NiTa2O6 (Cmmm)

NiTa2O6 was built from CuTa2O6 (P42/mnm) by rearranging the Cu and Ta atoms into a pattern of space group Cmmm, then replacing Cu by Ni.

Structure relaxed by r2SCAN in the program VASP. Also run on that structure: the hybrid HSE06 (VASP).

Computing times, on virtual CPUs of a shared Intel Xeon server
Method | k-points | One run
r2SCAN (VASP) | 7×7×4 | not given
r2SCAN (GPAW) | 7×7×4 | 36 min on 8 CPUs
rMS-RPBEl (VASP) | 7×7×4 | not given
HSE06 (VASP) | 3×3×2 | not given
PBEsol+DMFT (w2dynamics) | 8×8×4 | not given
One run is the wall time to compute the 18-atom cell from scratch, at fixed geometry with those k-points, plus any analysis of its bands, orbitals and charges, which differs between methods. Semilocal runs correct the energies, forces and stresses of HSE06 (VASP) for a coarse k-mesh, and a single run's time leaves them out. DMFT's k-points and times are for primitive cells, which can have fewer atoms, and one run covers its bands and all the iterations of its loop.

The HSE06 k-mesh is coarse, which can put its gap about 0.05 eV off. Bulk NiTa2O6 was computed with parallel spins. At its relaxed geometry under PBEsol, one antiparallel start ends about 20 meV per magnetic atom lower, so the moment, gap and stability given are not the ground state's.

The crystal is orthorhombic (Cmmm). Its primitive cell in extended XYZ format, in Å:
18
Lattice="4.6912 0.0288 0 0.0288 4.6912 0 0 0 9.2869" pbc="T T T"
O 1.493 1.493 9.243
O 3.309 3.309 9.243
O 1.009 3.792 4.742
O 3.792 1.009 4.742
O 1.493 1.493 3.14
O 3.333 3.333 6.191
O 1.009 3.792 7.641
O 3.766 1.036 1.548
O 3.309 3.309 3.14
O 1.469 1.469 6.191
O 3.792 1.009 7.641
O 1.036 3.766 1.548
Ni 0.041 0.041 0.087
Ni 0.041 0.041 3.009
Ta 2.401 2.401 4.557
Ta 0.041 0.041 6.191
Ta 2.401 2.401 7.826
Ta 2.401 2.401 1.548

Method | Band gap (eV) | Formation energy (eV/atom) | Spin moment per atom (μB) | Volume per atom (Å³)
r2SCAN | 1.41 | −2.670 | 0.22 | 11.35
HSE06 | 2.98 | n/a | 0.22 | n/a

In r2SCAN the valence edge is mainly Ni d and O p; the conduction edge is mainly Ta d and Ni d. In GPAW, r2SCAN gives a band gap of 1.55 eV. PBEsol in the program VASP disagrees on the band gap, giving 0.17 eV. Dynamical mean-field theory (PBEsol+DMFT in w2dynamics; U = 8.9 eV and J = 0.93 eV on Ni d; a static U of 8 eV on O p) describes the paramagnet at 600 K. Such results depend on U and J, and a gap is typically 0.6 eV off. The paramagnet is an insulator, whose states are 46% Ni d just below the gap and 2% just above. It has a gap of about 2.6 eV and unscreened d moments of up to 1.9 μB.

A sample of this composition has been made, with a cell that fits P42/mnm (quoted by Law et al., 2014).

At 0 K, the machine-learned potential PET-OMat-S finds it unstable, with imaginary vibration in a supercell of 72 atoms (down to 26i cm⁻¹).